Relaxed structures: Pt3NiAl4

Biaxial strain was applied to Pt3NiAl4 in the (0001) plane. Positive strain is tensile. Indices refer to the conventional cell of the ordered crystal (R3). On the cubic axes of the simpler crystal in which Ni and Pt aren't told apart, (0001) is of the type {111}. The atoms and the rest of the lattice relaxed, so that the only stress is the imposed one.

Pt3NiAl4 (R3), relaxed in PBEsol (our DFT code):
{"group": "R3", "cell": {"a": 6.806, "c": 8.314}, "sites": [["Al", "3a", 0, 0, 0.1502], ["Al", "9b", 0.0438, 0.2733, 0.6171], ["Ni", "3a", 0, 0, 0.8498], ["Pt", "9b", 0.0959, 0.6996, 0.0496]]}

Pt3NiAl4 (R3), relaxed in LDA (VASP):
{"group": "R3", "cell": {"a": 6.768, "c": 8.266}, "sites": [["Al", "3a", 0, 0, 0.1498], ["Al", "9b", 0.0442, 0.2737, 0.6172], ["Ni", "3a", 0, 0, 0.8495], ["Pt", "9b", 0.0959, 0.6996, 0.0497]]}

Pt3NiAl4 (R3), relaxed in r2SCAN (our DFT code):
{"group": "R3", "cell": {"a": 6.815, "c": 8.335}, "sites": [["Al", "3a", 0, 0, 0.1504], ["Al", "9b", 0.0435, 0.2729, 0.617], ["Ni", "3a", 0, 0, 0.8497], ["Pt", "9b", 0.0958, 0.7002, 0.0496]]}

Pt3NiAl4 (R3), -0.5% biaxial strain in the (0001) plane, relaxed in PBEsol (our DFT code):
{"group": "R3", "cell": {"a": 6.772, "c": 8.353}, "sites": [["Al", "3a", 0, 0, 0.8501], ["Al", "9b", 0.104, 0.3933, 0.0497], ["Ni", "3a", 0, 0, 0.1504], ["Pt", "9b", 0.0328, 0.7631, 0.6168]]}

Pt3NiAl4 (R3), -0.5% biaxial strain in the (0001) plane, relaxed in LDA (VASP):
{"group": "R3", "cell": {"a": 6.735, "c": 8.305}, "sites": [["Al", "3a", 0, 0, 0.8504], ["Al", "9b", 0.104, 0.3929, 0.0496], ["Ni", "3a", 0, 0, 0.1507], ["Pt", "9b", 0.0328, 0.7631, 0.6167]]}

Pt3NiAl4 (R3), -0.5% biaxial strain in the (0001) plane, relaxed in r2SCAN (our DFT code):
{"group": "R3", "cell": {"a": 6.781, "c": 8.373}, "sites": [["Al", "3a", 0, 0, 0.8498], ["Al", "9b", 0.1042, 0.3938, 0.0498], ["Ni", "3a", 0, 0, 0.1504], ["Pt", "9b", 0.0335, 0.763, 0.6168]]}

Pt3NiAl4 (R3), +0.5% biaxial strain in the (0001) plane, relaxed in PBEsol (our DFT code):
{"group": "R3", "cell": {"a": 6.84, "c": 8.276}, "sites": [["Al", "3a", 0, 0, 0.1505], ["Al", "9b", 0.0435, 0.2733, 0.6172], ["Ni", "3a", 0, 0, 0.8499], ["Pt", "9b", 0.0953, 0.6997, 0.0493]]}

Pt3NiAl4 (R3), +0.5% biaxial strain in the (0001) plane, relaxed in LDA (VASP):
{"group": "R3", "cell": {"a": 6.802, "c": 8.228}, "sites": [["Al", "3a", 0, 0, 0.1501], ["Al", "9b", 0.0439, 0.2737, 0.6174], ["Ni", "3a", 0, 0, 0.8496], ["Pt", "9b", 0.0953, 0.6997, 0.0494]]}

Pt3NiAl4 (R3), +0.5% biaxial strain in the (0001) plane, relaxed in r2SCAN (our DFT code):
{"group": "R3", "cell": {"a": 6.849, "c": 8.298}, "sites": [["Al", "3a", 0, 0, 0.1508], ["Al", "9b", 0.0433, 0.273, 0.6171], ["Ni", "3a", 0, 0, 0.8498], ["Pt", "9b", 0.0952, 0.7003, 0.0494]]}

Pt3NiAl4 (R3), +1% biaxial strain in the (0001) plane, relaxed in PBEsol (our DFT code):
{"group": "R3", "cell": {"a": 6.874, "c": 8.239}, "sites": [["Al", "3a", 0, 0, 0.151], ["Al", "9b", 0.0433, 0.2734, 0.6173], ["Ni", "3a", 0, 0, 0.8499], ["Pt", "9b", 0.0946, 0.6998, 0.0491]]}

Pt3NiAl4 (R3), +1% biaxial strain in the (0001) plane, relaxed in LDA (VASP):
{"group": "R3", "cell": {"a": 6.836, "c": 8.19}, "sites": [["Al", "3a", 0, 0, 0.1505], ["Al", "9b", 0.0437, 0.2737, 0.6175], ["Ni", "3a", 0, 0, 0.8497], ["Pt", "9b", 0.0946, 0.6998, 0.0491]]}

Pt3NiAl4 (R3), +1% biaxial strain in the (0001) plane, relaxed in r2SCAN (our DFT code):
{"group": "R3", "cell": {"a": 6.883, "c": 8.262}, "sites": [["Al", "3a", 0, 0, 0.1512], ["Al", "9b", 0.0431, 0.2731, 0.6172], ["Ni", "3a", 0, 0, 0.8498], ["Pt", "9b", 0.0945, 0.7004, 0.0491]]}

Pt3NiAl4 (R3), +1% biaxial strain in the (0001) plane, other dimensions held, relaxed in PBEsol (our DFT code):
{"group": "R3", "cell": {"a": 6.874, "c": 8.314}, "sites": [["Al", "3a", 0, 0, 0.151], ["Al", "9b", 0.0436, 0.2735, 0.617], ["Ni", "3a", 0, 0, 0.8502], ["Pt", "9b", 0.0949, 0.6994, 0.0492]]}

Pt3NiAl4 (R3), +1% biaxial strain in the (0001) plane, other dimensions held, relaxed in LDA (VASP):
{"group": "R3", "cell": {"a": 6.836, "c": 8.266}, "sites": [["Al", "3a", 0, 0, 0.1506], ["Al", "9b", 0.044, 0.2739, 0.6172], ["Ni", "3a", 0, 0, 0.85], ["Pt", "9b", 0.0949, 0.6994, 0.0493]]}

Pt3NiAl4 (R3), +1% biaxial strain in the (0001) plane, other dimensions held, relaxed in r2SCAN (our DFT code):
{"group": "R3", "cell": {"a": 6.883, "c": 8.335}, "sites": [["Al", "3a", 0, 0, 0.1512], ["Al", "9b", 0.0433, 0.2732, 0.6169], ["Ni", "3a", 0, 0, 0.8501], ["Pt", "9b", 0.0948, 0.7001, 0.0493]]}
